Y4Bi2NbSbSe14 (C2/m)

Y4Bi2NbSbSe14 was derived from Y2BiTaO7 (Imma; itself made from Tb2Ti2O7 by substitution) by replacing Ta by Sb, then replacing 50% of the Sb by Nb in an ordered pattern, then replacing O by Se.

PBE: plane-wave DFT (VASP), gave the structure
SevenNet-0: machine-learned potential, relaxed for itself

Computing times, on virtual CPUs of a shared server
Method | k-points | One run
PBE (VASP) | 3×3×3 | 5.5 min on 8 CPUs
PBE0 (VASP) | 2×2×2 | 19 min on 16 CPUs
SevenNet-0 | n/a | under 1 s on 1 CPU
One run is the wall time to compute the 22-atom cell from scratch, at fixed geometry with those k-points, plus any analysis of its bands, orbitals and charges, which differs between methods.

A machine-learned potential finds that this structure, once disturbed, distorts and gains at least 76 meV per atom. A review of the runs doubts the band gap from PBE0 (VASP), as the run may have ended in a false, metastable or unconverged electronic or spin state.

The crystal is monoclinic (C2/m). Its primitive cell in POSCAR format:
Y4Bi2NbSbSe14
1.0
6.7599 4.8278 4.71
6.8659 -4.9767 -4.71
-6.8659 4.9767 -4.71
Se Y Nb Sb Bi
14 4 1 1 2
Direct
0.3867 0.1344 0.2523
0.6133 0.8656 0.7477
0.7934 0.5528 0.2407
0.8728 0.1234 0.7494
0.1385 0.8494 0.7287
0.1385 0.4098 0.2891
0.6125 0.8367 0.1925
0.6125 0.4201 0.7759
0.1272 0.8766 0.2506
0.3875 0.1633 0.8075
0.8615 0.5902 0.7109
0.2066 0.4472 0.7593
0.3875 0.5799 0.2241
0.8615 0.1506 0.2713
0.5 0.5 0.5
0 0 0
0.5 0 0
0.5 0 0.5
0.5 0.5 0
0 0.5 0.5
0 0 0.5
0 0.5 0

Nb has 6 Se at 2.45 to 2.64 Å; Bi has 8 Se at 2.92 to 3.57 Å; Sb has 6 Se at 2.66 to 2.72 Å.

Method | Formation energy (eV/atom) | Volume per atom (Å³) | Bulk modulus (GPa)
PBE | −0.877 | 28.60 | n/a
SevenNet-0 | −0.957 | 28.49 | 51

It has no band gap in PBE.

At 0 K, SevenNet-0 finds it unstable, with imaginary vibration at the zone centre (down to 48i cm⁻¹).